Relaxed structures: Bi2Sb2SeTe5

The amount of As in a sheet of Bi2Sb2SeTe5 was varied, by putting it in place of one Te atom (next to 1 Bi and 2 Sb) in cells of 20 and 10 atoms. In each cell the atoms and the in-plane lattice relaxed.

A sheet of Bi2Sb2SeTe5, relaxed in r2SCAN (VASP):
10
Lattice="0 -4.3052 0 7.463 0 0 0 0 20.4693" pbc="T T F"
Te 4.879 0 6.492
Te 1.32 -2.153 6.674
Bi 6.145 -2.153 8.246
Sb 2.546 0 8.36
Se 3.732 -2.153 10.235
Te 0 0 10.235
Sb 4.917 0 12.109
Bi 1.318 -2.153 12.224
Te 6.143 -2.153 13.795
Te 2.584 0 13.977

As substituting for Te (next to 1 Bi and 2 Sb) in a sheet of Bi2Sb2SeTe5, 10% As, relaxed in r2SCAN (VASP):
20
Lattice="7.3781 -4.2623 0 0 8.5245 0 0 0 20.4693" pbc="T T F"
Te 4.801 0.009 6.448
Te 4.801 4.253 6.448
Te 1.31 2.131 6.639
Te 1.32 6.393 6.594
Bi 6.046 -2.131 8.206
Bi 6.095 2.131 8.182
Sb 2.516 0.051 8.376
Sb 2.516 4.212 8.376
Se 3.644 2.131 9.979
Te 0.005 0.011 10.224
Te 0.005 4.251 10.224
Se 3.696 -2.131 10.258
Bi 1.292 6.393 12.228
Sb 4.946 -0.143 12.258
Bi 1.18 2.131 12.337
Sb 4.946 4.405 12.258
As 6.074 -2.131 13.743
Te 6.104 2.131 13.864
Te 2.552 -0.03 14.024
Te 2.552 4.293 14.024

As substituting for Te (next to 1 Bi and 2 Sb) in a sheet of Bi2Sb2SeTe5, 10% As, relaxed in PBEsol (GPAW):
20
Lattice="7.2742 -4.1937 0 0 8.3873 0 0 0 20.4693" pbc="T T F"
Te 4.713 0.024 6.465
Te 4.713 4.17 6.465
Te 1.325 2.097 6.656
Te 1.322 6.291 6.657
Bi 5.98 -2.097 8.178
Bi 6 2.097 8.242
Sb 2.492 0.036 8.425
Sb 2.492 4.158 8.425
Se 3.63 2.097 10.104
Te 7.269 -4.168 10.223
Se 3.646 -2.097 10.234
Te 7.269 -0.026 10.223
Sb 4.86 -0.12 12.193
Sb 4.86 4.314 12.193
Bi 1.273 6.291 12.18
Bi 1.163 2.097 12.323
As 5.961 -2.097 13.708
Te 6.001 2.097 13.812
Te 2.524 -0.035 13.993
Te 2.524 4.228 13.993

As substituting for Te (next to 1 Bi and 2 Sb) in a sheet of Bi2Sb2SeTe5, 20% As, relaxed in r2SCAN (VASP):
10
Lattice="0 -4.1458 0 7.3327 0 0 0 0 20.4693" pbc="T T F"
Te 4.707 0 6.361
Te 1.237 -2.073 6.494
Bi 5.989 -2.073 8.133
Sb 2.445 0 8.318
Se 3.599 -2.073 9.953
Te 0.003 0 10.213
Bi 1.228 -2.073 12.365
Sb 5.049 0 12.487
As 6.167 -2.073 13.883
Te 2.574 0 14.139

As substituting for Te (next to 1 Bi and 2 Sb) in a sheet of Bi2Sb2SeTe5, 20% As, relaxed in PBEsol (GPAW):
10
Lattice="0 -4.141 0 7.1769 0 0 0 0 20.4693" pbc="T T F"
Te 4.616 0 6.402
Te 1.316 -2.071 6.611
Bi 5.898 -2.071 8.163
Sb 2.462 0 8.436
Se 3.586 -2.071 10.129
Te 7.163 0 10.212
Bi 1.165 -2.071 12.305
Sb 4.857 0 12.297
As 5.908 -2.071 13.742
Te 2.503 0 14.049
